Relaxed structures: CuInSi

In CuInSi, every Cu atom was replaced by Ni, Ag or Au. Each began in the structure of CuInSi, and the atoms and the lattice relaxed within its symmetry.

AuInSi (I4mm), held on the lattice of CuInSi, relaxed in rev-vdW-DF2 (VASP):
{"group": "I4mm", "cell": {"a": 2.983, "c": 11.723}, "sites": [["Au", "2a", 0, 0, 0.9869], ["In", "2a", 0, 0, 0.6656], ["Si", "2a", 0, 0, 0.3475]]}
